Gd3Te2Se (P-3m1)

This crystal was derived from Y3Te2Se (P-3m1) by replacing Y by Gd.

Method
Structure relaxed by PBEsol in our DFT code. Relaxed separately: the machine-learned potential PET-OMat-S and r2SCAN (VASP).

Computing times, on virtual CPUs of a shared AMD EPYC server
Method | k-points | One run
PBEsol (our DFT code) | 9×9×3 | 63 s on 2 CPUs
r2SCAN (VASP) | 9×9×3 | not given
HSE06+SOC (VASP) | 5×5×2 | not given
HSE06 (our DFT code) | 9×9×3 | 39 s on 16 CPUs
PET-OMat-S | n/a | under 1 s on 1 CPU
One run is the wall time to compute the 6-atom cell from scratch, at fixed geometry with those k-points, plus any analysis of its bands, orbitals and charges, which differs between methods.

PBEsol: Without U the 4f levels lie too near the Fermi level. r2SCAN: Without U the 4f levels lie too near the Fermi level. The density of states is a broadened average over interpolated bands, and can be 20% or more from the value at the Fermi level itself. Bulk Gd3Te2Se was computed with parallel spins. At its relaxed geometry under PBEsol, the lower of two antiparallel starts ends about 15 meV per magnetic atom lower, so the moment, gap and stability given are not the ground state's.

Structure
The crystal is trigonal (P-3m1). Its primitive cell in POSCAR format:
Gd3Te2Se
1.0
4.2405 0 0
-2.1202 3.6723 0
0 0 10.5043
Se Gd Te
1 3 2
Direct
0 0 0.5
0 0 0
0.3333 0.6667 0.3535
0.6667 0.3333 0.6465
0.3333 0.6667 0.8248
0.6667 0.3333 0.1752

Properties
Property | PBEsol | PET-OMat-S | r2SCAN
Formation energy (eV/atom) | −1.617 | −1.565 | −1.678
Spin moment per atom (μB) | 3.40 | n/a | 3.59
Volume per atom (Å³) | 27.26 | 28.83 | 28.28
Bulk modulus (GPa) | 66 | 58 | n/a
Density of states at E_F (states/eV per atom) | 1.45 | n/a | 0.79

It has no band gap in PBEsol, and the states at the Fermi level are mainly Gd f. It has none in HSE06 either. The hybrid HSE06 in our DFT code disagrees on the density of states at E_F, giving 0.41 states/eV per atom.

Stability
At 0 K, PBEsol finds no imaginary vibration at the zone centre.